Relaxed structures: Ta2NbC3

One point defect at a time was put into Ta2NbC3: C vacancy (next to 6 Ta); Nb vacancy; N interstitial. The perfect cell has 24 atoms. Its lattice was held, and the atoms relaxed.

A neutral C vacancy (next to 6 Ta) in Ta2NbC3 (P-3m1), 24-atom cell, relaxed in r2SCAN:
{"group": "P-3m1", "cell": {"a": 6.317, "c": 7.749}, "sites": [["C", "2d", "1/3", "2/3", 0.6749], ["C", "3e", 0, 0.5, 0], ["C", "6i", 0.1664, 0.3327, 0.3304], ["Nb", "1b", 0, 0, 0.5], ["Nb", "3f", 0, 0.5, 0.5], ["Ta", "2d", "1/3", "2/3", 0.1664], ["Ta", "6i", 0.1689, 0.3378, 0.8317]]}

A neutral Nb vacancy in Ta2NbC3 (P-3m1), 24-atom cell, relaxed in r2SCAN:
{"group": "P-3m1", "cell": {"a": 6.317, "c": 7.749}, "sites": [["C", "1a", 0, 0, 0], ["C", "2d", "1/3", "2/3", 0.6684], ["C", "3e", 0, 0.5, 0], ["C", "6i", 0.1696, 0.3391, 0.3277], ["Nb", "3f", 0, 0.5, 0.5], ["Ta", "2d", "1/3", "2/3", 0.1521], ["Ta", "6i", 0.163, 0.326, 0.8223]]}

A neutral N interstitial in Ta2NbC3 (P-3m1), 24-atom cell, relaxed in r2SCAN:
25
Lattice="3.1585 -5.4706 0 3.1585 5.4706 0 0 0 7.7488" pbc="T T T"
C 6.282 0.005 0.024
Ta 4.684 -0.918 1.211
Ta 3.091 -3.647 1.282
Ta 1.524 -0.933 1.282
Ta 3.126 1.83 1.333
C 3.13 -1.815 2.487
C 1.534 0.911 2.466
C 4.717 0.931 2.535
C 3.143 3.657 2.535
Nb 4.672 -2.608 3.755
Nb 3.214 -0.083 3.755
Nb 6.211 -0.036 3.829
Nb 1.621 -2.686 3.855
N 2.203 1.297 4.804
C 3.054 -3.611 5.185
C 1.536 -0.983 5.185
C 4.729 -0.892 5.196
C 3.296 1.928 5.222
Ta 3.16 -1.797 6.378
Ta 4.78 0.927 6.476
Ta 3.171 3.714 6.476
Ta 1.503 0.893 6.616
C 4.716 -2.733 7.733
C 3.128 0.018 7.733
C 4.714 2.747 7.726

A neutral N interstitial in Ta2NbC3 (P-3m1), 24-atom cell, relaxed in PBEsol:
25
Lattice="3.1408 -5.44 0 3.1408 5.44 0 0 0 7.702" pbc="T T T"
C 6.243 0.003 0.028
Ta 4.664 -0.909 1.215
Ta 3.079 -3.624 1.273
Ta 1.52 -0.924 1.273
Ta 3.113 1.822 1.316
C 3.111 -1.806 2.475
C 1.528 0.907 2.463
C 4.694 0.925 2.526
C 3.127 3.64 2.526
Nb 4.644 -2.592 3.734
Nb 3.197 -0.085 3.734
Nb 1.608 -2.673 3.819
Nb 6.189 -0.028 3.809
N 2.175 1.281 4.766
C 3.045 -3.593 5.146
C 1.53 -0.968 5.146
C 4.704 -0.886 5.156
C 3.267 1.911 5.182
Ta 3.137 -1.79 6.349
Ta 4.749 0.917 6.436
Ta 3.147 3.692 6.436
Ta 1.49 0.886 6.578
C 4.69 -2.714 7.69
C 3.114 0.016 7.69
C 4.688 2.732 7.679
